Relaxed structures: TaAu

In TaAu, every Au atom was replaced by Cu, Ag or Cd. Each began in the structure of TaAu, and the atoms and the lattice relaxed within its symmetry.

TaAu (Cmme), relaxed in PBEsol (VASP):
{"group": "Cmme", "cell": {"a": 3.88, "b": 4.151, "c": 8.542}, "sites": [["Au", "4g", 0, 0.25, 0.3707], ["Ta", "4g", 0, 0.25, 0.8707]]}

TaAu (Cmme), relaxed in OFR2 (VASP):
{"group": "Cmme", "cell": {"a": 3.825, "b": 4.209, "c": 8.602}, "sites": [["Au", "4g", 0, 0.25, 0.3701], ["Ta", "4g", 0, 0.25, 0.8715]]}

TaAu (Cmme), relaxed in LDA (SIESTA):
{"group": "Cmme", "cell": {"a": 3.752, "b": 4.202, "c": 8.534}, "sites": [["Au", "4g", 0, 0.25, 0.3714], ["Ta", "4g", 0, 0.25, 0.8718]]}

TaCu (P4/nmm), relaxed in r2SCAN (VASP):
{"group": "P4/nmm", "origin": 2, "cell": {"a": 2.797, "c": 7.616}, "sites": [["Cu", "2c", 0.25, 0.25, 0.5991], ["Ta", "2c", 0.25, 0.25, 0.1501]]}

TaCu (P4/nmm), relaxed in PBEsol (VASP):
{"group": "P4/nmm", "origin": 2, "cell": {"a": 2.779, "c": 7.583}, "sites": [["Cu", "2c", 0.25, 0.25, 0.6001], ["Ta", "2c", 0.25, 0.25, 0.1498]]}

TaCu (started in P4/nmm), relaxed in OFR2 (VASP):
{"group": "Cmme", "cell": {"a": 3.936, "b": 3.937, "c": 7.575}, "sites": [["Cu", "4g", 0, 0.25, 0.4004], ["Ta", "4g", 0, 0.25, 0.8498]]}

TaCu (started in P4/nmm), relaxed in LDA (SIESTA):
{"group": "Cmme", "cell": {"a": 3.888, "b": 3.888, "c": 7.477}, "sites": [["Cu", "4g", 0, 0.25, 0.4014], ["Ta", "4g", 0, 0.25, 0.8489]]}

TaAg (Cmme), relaxed in r2SCAN (VASP):
{"group": "Cmme", "cell": {"a": 3.552, "b": 4.379, "c": 9.061}, "sites": [["Ag", "4g", 0, 0.25, 0.3756], ["Ta", "4g", 0, 0.25, 0.8774]]}

TaAg (Cmme), relaxed in PBEsol (VASP):
{"group": "Cmme", "cell": {"a": 3.522, "b": 4.341, "c": 8.948}, "sites": [["Ag", "4g", 0, 0.25, 0.376], ["Ta", "4g", 0, 0.25, 0.8762]]}

TaAg (Cmme), relaxed in OFR2 (VASP):
{"group": "Cmme", "cell": {"a": 3.547, "b": 4.341, "c": 8.948}, "sites": [["Ag", "4g", 0, 0.25, 0.3761], ["Ta", "4g", 0, 0.25, 0.8761]]}

TaAg (Cmme), relaxed in LDA (SIESTA):
{"group": "Cmme", "cell": {"a": 3.441, "b": 4.315, "c": 8.949}, "sites": [["Ag", "4g", 0, 0.25, 0.3763], ["Ta", "4g", 0, 0.25, 0.8765]]}

TaCd (Cmme), relaxed in PBEsol (VASP):
{"group": "Cmme", "cell": {"a": 3.502, "b": 4.544, "c": 9.399}, "sites": [["Cd", "4g", 0, 0.25, 0.3697], ["Ta", "4g", 0, 0.25, 0.8838]]}

TaCd (Cmme), relaxed in OFR2 (VASP):
{"group": "Cmme", "cell": {"a": 3.511, "b": 4.541, "c": 9.415}, "sites": [["Cd", "4g", 0, 0.25, 0.3699], ["Ta", "4g", 0, 0.25, 0.8835]]}

TaCd (Cmme), relaxed in LDA (SIESTA):
{"group": "Cmme", "cell": {"a": 3.49, "b": 4.456, "c": 9.246}, "sites": [["Cd", "4g", 0, 0.25, 0.3714], ["Ta", "4g", 0, 0.25, 0.8822]]}

TaCu (Cmme), held on the lattice of TaAu, relaxed in r2SCAN (VASP):
{"group": "Cmme", "cell": {"a": 3.829, "b": 4.25, "c": 8.67}, "sites": [["Cu", "4g", 0, 0.25, 0.3835], ["Ta", "4g", 0, 0.25, 0.8631]]}

TaCu (Cmme), held on the lattice of TaAu, relaxed in PBEsol (VASP):
{"group": "Cmme", "cell": {"a": 3.88, "b": 4.151, "c": 8.542}, "sites": [["Cu", "4g", 0, 0.25, 0.3842], ["Ta", "4g", 0, 0.25, 0.8616]]}

TaCu (Cmme), held on the lattice of TaAu, relaxed in OFR2 (VASP):
{"group": "Cmme", "cell": {"a": 3.826, "b": 4.208, "c": 8.602}, "sites": [["Cu", "4g", 0, 0.25, 0.3831], ["Ta", "4g", 0, 0.25, 0.8624]]}

TaCu (Cmme), held on the lattice of TaAu, relaxed in LDA (SIESTA):
{"group": "Cmme", "cell": {"a": 3.753, "b": 4.201, "c": 8.531}, "sites": [["Cu", "4g", 0, 0.25, 0.3876], ["Ta", "4g", 0, 0.25, 0.8617]]}
